Relaxed structures: Ti2Nb3CN4

In Ti2Nb3CN4, every Nb atom was replaced by V or Hf. Each began in the structure of Ti2Nb3CN4, and the atoms and the lattice relaxed within its symmetry.

Ti2Nb3CN4 (P-6m2), relaxed in rev-vdW-DF2 (VASP):
{"group": "P-6m2", "cell": {"a": 2.964, "c": 14.068}, "sites": [["C", "1b", 0, 0, 0.5], ["N", "2g", 0, 0, 0.1022], ["N", "2g", 0, 0, 0.3046], ["Nb", "1c", "1/3", "2/3", 0], ["Nb", "2h", "1/3", "2/3", 0.2058], ["Ti", "2h", "1/3", "2/3", 0.4053]]}

Ti2Nb3CN4 (P-6m2), relaxed in MS-PBEl (VASP):
{"group": "P-6m2", "cell": {"a": 2.96, "c": 14.023}, "sites": [["C", "1b", 0, 0, 0.5], ["N", "2g", 0, 0, 0.1017], ["N", "2g", 0, 0, 0.3026], ["Nb", "1c", "1/3", "2/3", 0], ["Nb", "2h", "1/3", "2/3", 0.2049], ["Ti", "2h", "1/3", "2/3", 0.4047]]}

Ti2V3CN4 (P-6m2), spin-polarized, relaxed in rev-vdW-DF2 (VASP):
{"group": "P-6m2", "cell": {"a": 2.814, "c": 13.368}, "sites": [["C", "1b", 0, 0, 0.5], ["N", "2g", 0, 0, 0.0975], ["N", "2g", 0, 0, 0.2902], ["Ti", "2h", "1/3", "2/3", 0.3978], ["V", "1c", "1/3", "2/3", 0], ["V", "2h", "1/3", "2/3", 0.1966]]}

Ti2V3CN4 (P-6m2), spin-polarized, relaxed in r2SCAN (our DFT code):
{"group": "P-6m2", "cell": {"a": 2.814, "c": 13.339}, "sites": [["C", "1b", 0, 0, 0.5], ["N", "2g", 0, 0, 0.0974], ["N", "2g", 0, 0, 0.2899], ["Ti", "2h", "1/3", "2/3", 0.3981], ["V", "1c", "1/3", "2/3", 0], ["V", "2h", "1/3", "2/3", 0.1965]]}

Ti2V3CN4 (P-6m2), spin-polarized, relaxed in MS-PBEl (VASP):
{"group": "P-6m2", "cell": {"a": 2.825, "c": 13.409}, "sites": [["C", "1b", 0, 0, 0.5], ["N", "2g", 0, 0, 0.0973], ["N", "2g", 0, 0, 0.2899], ["Ti", "2h", "1/3", "2/3", 0.3979], ["V", "1c", "1/3", "2/3", 0], ["V", "2h", "1/3", "2/3", 0.1963]]}

Ti2Hf3CN4 (P-6m2), relaxed in rev-vdW-DF2 (VASP):
{"group": "P-6m2", "cell": {"a": 3.042, "c": 14.047}, "sites": [["C", "1b", 0, 0, 0.5], ["Hf", "1c", "1/3", "2/3", 0], ["Hf", "2h", "1/3", "2/3", 0.2072], ["N", "2g", 0, 0, 0.1031], ["N", "2g", 0, 0, 0.3061], ["Ti", "2h", "1/3", "2/3", 0.4065]]}

Ti2Hf3CN4 (P-6m2), relaxed in r2SCAN (our DFT code):
{"group": "P-6m2", "cell": {"a": 3.05, "c": 14.033}, "sites": [["C", "1b", 0, 0, 0.5], ["Hf", "1c", "1/3", "2/3", 0], ["Hf", "2h", "1/3", "2/3", 0.2074], ["N", "2g", 0, 0, 0.1033], ["N", "2g", 0, 0, 0.3058], ["Ti", "2h", "1/3", "2/3", 0.4069]]}

Ti2Hf3CN4 (P-6m2), relaxed in MS-PBEl (VASP):
{"group": "P-6m2", "cell": {"a": 3.046, "c": 14.056}, "sites": [["C", "1b", 0, 0, 0.5], ["Hf", "1c", "1/3", "2/3", 0], ["Hf", "2h", "1/3", "2/3", 0.2066], ["N", "2g", 0, 0, 0.1029], ["N", "2g", 0, 0, 0.3052], ["Ti", "2h", "1/3", "2/3", 0.4061]]}

Ti2V3CN4 (P-6m2), held on the lattice of Ti2Nb3CN4, spin-polarized, relaxed in PBEsol (our DFT code):
{"group": "P-6m2", "cell": {"a": 2.937, "c": 13.922}, "sites": [["C", "1b", 0, 0, 0.5], ["N", "2g", 0, 0, 0.0966], ["N", "2g", 0, 0, 0.2878], ["Ti", "2h", "1/3", "2/3", 0.3985], ["V", "1c", "1/3", "2/3", 0], ["V", "2h", "1/3", "2/3", 0.1964]]}

Ti2V3CN4 (P-6m2), held on the lattice of Ti2Nb3CN4, spin-polarized, relaxed in rev-vdW-DF2 (VASP):
{"group": "P-6m2", "cell": {"a": 2.964, "c": 14.068}, "sites": [["C", "1b", 0, 0, 0.5], ["N", "2g", 0, 0, 0.0967], ["N", "2g", 0, 0, 0.2881], ["Ti", "2h", "1/3", "2/3", 0.3987], ["V", "1c", "1/3", "2/3", 0], ["V", "2h", "1/3", "2/3", 0.1966]]}

Ti2V3CN4 (P-6m2), held on the lattice of Ti2Nb3CN4, spin-polarized, relaxed in r2SCAN (our DFT code):
{"group": "P-6m2", "cell": {"a": 2.957, "c": 13.997}, "sites": [["C", "1b", 0, 0, 0.5], ["N", "2g", 0, 0, 0.0963], ["N", "2g", 0, 0, 0.2874], ["Ti", "2h", "1/3", "2/3", 0.3991], ["V", "1c", "1/3", "2/3", 0], ["V", "2h", "1/3", "2/3", 0.1964]]}

Ti2V3CN4 (P-6m2), held on the lattice of Ti2Nb3CN4, spin-polarized, relaxed in MS-PBEl (VASP):
{"group": "P-6m2", "cell": {"a": 2.96, "c": 14.024}, "sites": [["C", "1b", 0, 0, 0.5], ["N", "2g", 0, 0, 0.0965], ["N", "2g", 0, 0, 0.2879], ["Ti", "2h", "1/3", "2/3", 0.3987], ["V", "1c", "1/3", "2/3", 0], ["V", "2h", "1/3", "2/3", 0.1963]]}
